Relaxed structures: GaAlAs2

In GaAlAs2, every As atom was replaced by Sb or Bi. Each began in the structure of GaAlAs2, and the atoms and the lattice relaxed within its symmetry.

GaAlAs2 (R3m), relaxed in mBEEF (VASP):
{"group": "R3m", "cell": {"a": 4.013, "c": 19.663}, "sites": [["Al", "3a", 0, 0, 0.5006], ["As", "3a", 0, 0, 0.3757], ["As", "3a", 0, 0, 0.8747], ["Ga", "3a", 0, 0, 0.9997]]}

GaAlSb2 (R3m), relaxed in r2SCAN (VASP):
{"group": "R3m", "cell": {"a": 4.356, "c": 21.336}, "sites": [["Al", "3a", 0, 0, 0.5003], ["Ga", "3a", 0, 0, 0.0001], ["Sb", "3a", 0, 0, 0.3748], ["Sb", "3a", 0, 0, 0.8754]]}

GaAlBi2 (R3m), relaxed in r2SCAN (VASP):
{"group": "R3m", "cell": {"a": 4.497, "c": 22.02}, "sites": [["Al", "3a", 0, 0, 0.5004], ["Bi", "3a", 0, 0, 0.375], ["Bi", "3a", 0, 0, 0.8751], ["Ga", "3a", 0, 0, 0]]}

GaAlBi2 (R3m), relaxed in mBEEF (VASP):
{"group": "R3m", "cell": {"a": 4.5, "c": 21.98}, "sites": [["Al", "3a", 0, 0, 0.4996], ["Bi", "3a", 0, 0, 0.1248], ["Bi", "3a", 0, 0, 0.6252], ["Ga", "3a", 0, 0, 0.9999]]}
